Relaxed structures: WO3

In WO3, a fraction x of the O atoms was replaced by S. Every composition used one cell of 12 atoms with 9 of these sites, and the atoms and the lattice relaxed.

WO3 (P6/mmm), relaxed in r2SCAN+SOC (our DFT code):
{"group": "P6/mmm", "cell": {"a": 7.378, "c": 3.795}, "sites": [["O", "3g", 0, 0.5, 0.5], ["O", "6l", 0.2142, 0.4284, 0], ["W", "3f", 0, 0.5, 0]]}

WO3 (P6/mmm), relaxed in HSE12s+SOC (our DFT code):
{"group": "P6/mmm", "cell": {"a": 7.318, "c": 3.764}, "sites": [["O", "3g", 0, 0.5, 0.5], ["O", "6l", 0.2142, 0.4285, 0], ["W", "3f", 0, 0.5, 0]]}

WSO2 (Cmmm), unstable to distortion according to a learned potential, relaxed in r2SCAN+SOC (our DFT code):
{"group": "Cmmm", "cell": {"a": 8.493, "b": 12.349, "c": 4.173}, "sites": [["O", "4f", 0.25, 0.25, 0.5], ["O", "8p", 0.1554, 0.3858, 0], ["S", "2c", 0, 0.5, 0.5], ["S", "4i", 0, 0.1616, 0], ["W", "2b", 0, 0.5, 0], ["W", "4e", 0.25, 0.25, 0]]}

WSO2 (Cmmm), unstable to distortion according to a learned potential, relaxed in HSE06 (our DFT code):
{"group": "Cmmm", "cell": {"a": 8.468, "b": 12.309, "c": 4.157}, "sites": [["O", "4f", 0.25, 0.25, 0.5], ["O", "8p", 0.1552, 0.3858, 0], ["S", "2c", 0, 0.5, 0.5], ["S", "4i", 0, 0.1614, 0], ["W", "2b", 0, 0.5, 0], ["W", "4e", 0.25, 0.25, 0]]}

WSO2 (Cmmm), unstable to distortion according to a learned potential, relaxed in HSE12s+SOC (our DFT code):
{"group": "Cmmm", "cell": {"a": 8.439, "b": 12.245, "c": 4.139}, "sites": [["O", "4f", 0.25, 0.25, 0.5], ["O", "8p", 0.1552, 0.3856, 0], ["S", "2c", 0, 0.5, 0.5], ["S", "4i", 0, 0.1602, 0], ["W", "2b", 0, 0.5, 0], ["W", "4e", 0.25, 0.25, 0]]}

WS2O (P6/mmm), unstable to distortion according to a learned potential, relaxed in SOGGA (VASP):
{"group": "P6/mmm", "cell": {"a": 9.082, "c": 3.775}, "sites": [["O", "3g", 0, 0.5, 0.5], ["S", "6l", 0.2145, 0.4291, 0], ["W", "3f", 0, 0.5, 0]]}

WS2O (P6/mmm), unstable to distortion according to a learned potential, relaxed in r2SCAN+SOC (our DFT code):
{"group": "P6/mmm", "cell": {"a": 9.128, "c": 3.768}, "sites": [["O", "3g", 0, 0.5, 0.5], ["S", "6l", 0.213, 0.4261, 0], ["W", "3f", 0, 0.5, 0]]}

WS2O (P6/mmm), unstable to distortion according to a learned potential, relaxed in HSE06 (our DFT code):
{"group": "P6/mmm", "cell": {"a": 9.097, "c": 3.758}, "sites": [["O", "3g", 0, 0.5, 0.5], ["S", "6l", 0.2136, 0.4272, 0], ["W", "3f", 0, 0.5, 0]]}

WS2O (P6/mmm), unstable to distortion according to a learned potential, relaxed in HSE12s+SOC (our DFT code):
{"group": "P6/mmm", "cell": {"a": 9.076, "c": 3.74}, "sites": [["O", "3g", 0, 0.5, 0.5], ["S", "6l", 0.2134, 0.4268, 0], ["W", "3f", 0, 0.5, 0]]}

WS2O (P6/mmm), unstable to distortion according to a learned potential, relaxed in LDA (SIESTA):
{"group": "P6/mmm", "cell": {"a": 9.029, "c": 3.746}, "sites": [["O", "3g", 0, 0.5, 0.5], ["S", "6l", 0.2142, 0.4283, 0], ["W", "3f", 0, 0.5, 0]]}

W3S8O (Cmmm), relaxed in PBEsol (our DFT code):
{"group": "Cmmm", "cell": {"a": 9.065, "b": 15.626, "c": 4.413}, "sites": [["O", "2c", 0, 0.5, 0.5], ["S", "4f", 0.25, 0.25, 0.5], ["S", "4i", 0, 0.2113, 0], ["S", "8p", 0.1763, 0.3941, 0], ["W", "2b", 0, 0.5, 0], ["W", "4e", 0.25, 0.25, 0]]}

W3S8O (Cmmm), relaxed in r2SCAN+SOC (our DFT code):
{"group": "Cmmm", "cell": {"a": 9.098, "b": 15.677, "c": 4.421}, "sites": [["O", "2c", 0, 0.5, 0.5], ["S", "4f", 0.25, 0.25, 0.5], ["S", "4i", 0, 0.2096, 0], ["S", "8p", 0.1781, 0.3949, 0], ["W", "2b", 0, 0.5, 0], ["W", "4e", 0.25, 0.25, 0]]}

W3S8O (Cmmm), relaxed in HSE06 (our DFT code):
{"group": "Cmmm", "cell": {"a": 9.066, "b": 15.636, "c": 4.402}, "sites": [["O", "2c", 0, 0.5, 0.5], ["S", "4f", 0.25, 0.25, 0.5], ["S", "4i", 0, 0.2104, 0], ["S", "8p", 0.1776, 0.3946, 0], ["W", "2b", 0, 0.5, 0], ["W", "4e", 0.25, 0.25, 0]]}

W3S8O (Cmmm), relaxed in HSE12s+SOC (our DFT code):
{"group": "Cmmm", "cell": {"a": 9.042, "b": 15.591, "c": 4.388}, "sites": [["O", "2c", 0, 0.5, 0.5], ["S", "4f", 0.25, 0.25, 0.5], ["S", "4i", 0, 0.21, 0], ["S", "8p", 0.1778, 0.3947, 0], ["W", "2b", 0, 0.5, 0], ["W", "4e", 0.25, 0.25, 0]]}

WS3 (P6/mmm), unstable to distortion according to a learned potential, relaxed in r2SCAN+SOC (our DFT code):
{"group": "P6/mmm", "cell": {"a": 9.06, "c": 4.653}, "sites": [["S", "3g", 0, 0.5, 0.5], ["S", "6l", 0.2121, 0.4242, 0], ["W", "3f", 0, 0.5, 0]]}

WS3 (P6/mmm), unstable to distortion according to a learned potential, relaxed in HSE06 (our DFT code):
{"group": "P6/mmm", "cell": {"a": 9.028, "c": 4.636}, "sites": [["S", "3g", 0, 0.5, 0.5], ["S", "6l", 0.2129, 0.4258, 0], ["W", "3f", 0, 0.5, 0]]}

WS3 (P6/mmm), unstable to distortion according to a learned potential, relaxed in HSE12s+SOC (our DFT code):
{"group": "P6/mmm", "cell": {"a": 9.005, "c": 4.624}, "sites": [["S", "3g", 0, 0.5, 0.5], ["S", "6l", 0.2126, 0.4252, 0], ["W", "3f", 0, 0.5, 0]]}

WS3 (P6/mmm), unstable to distortion according to a learned potential, relaxed in LDA (SIESTA):
{"group": "P6/mmm", "cell": {"a": 8.962, "c": 4.589}, "sites": [["S", "3g", 0, 0.5, 0.5], ["S", "6l", 0.2134, 0.4268, 0], ["W", "3f", 0, 0.5, 0]]}
